Relaxed structures: Co2MnGa

In Co2MnGa, one Mn atom in 8 was replaced by Er or Lu. All runs used one cell of 32 atoms, in which the atoms and the lattice relaxed.

Lu substituting for Mn in Co2MnGa (Fm-3m), 1 in 8, spin-polarized, relaxed in r2SCAN:
{"group": "Fm-3m", "cell": {"a": 11.461}, "sites": [["Co", "32f", 0.1255, 0.1255, 0.3745], ["Co", "32f", 0.1297, 0.1297, 0.1297], ["Ga", "8c", 0.25, 0.25, 0.25], ["Ga", "24e", 0, 0, 0.2533], ["Lu", "4a", 0, 0, 0], ["Mn", "4b", 0, 0, 0.5], ["Mn", "24d", 0, 0.25, 0.25]]}

Lu substituting for Mn in Co2MnGa (Fm-3m), 1 in 8, spin-polarized, relaxed in PBEsol:
{"group": "Fm-3m", "cell": {"a": 11.369}, "sites": [["Co", "32f", 0.1257, 0.1257, 0.3743], ["Co", "32f", 0.1301, 0.1301, 0.1301], ["Ga", "8c", 0.25, 0.25, 0.25], ["Ga", "24e", 0, 0, 0.2534], ["Lu", "4a", 0, 0, 0], ["Mn", "4b", 0, 0, 0.5], ["Mn", "24d", 0, 0.25, 0.25]]}

Lu substituting for Mn in Co2MnGa (Fm-3m), 1 in 8, spin-polarized, relaxed in r2SCAN+rVV10:
{"group": "Fm-3m", "cell": {"a": 11.42}, "sites": [["Co", "32f", 0.1255, 0.1255, 0.3745], ["Co", "32f", 0.1297, 0.1297, 0.1297], ["Ga", "8c", 0.25, 0.25, 0.25], ["Ga", "24e", 0, 0, 0.2533], ["Lu", "4a", 0, 0, 0], ["Mn", "4b", 0, 0, 0.5], ["Mn", "24d", 0, 0.25, 0.25]]}
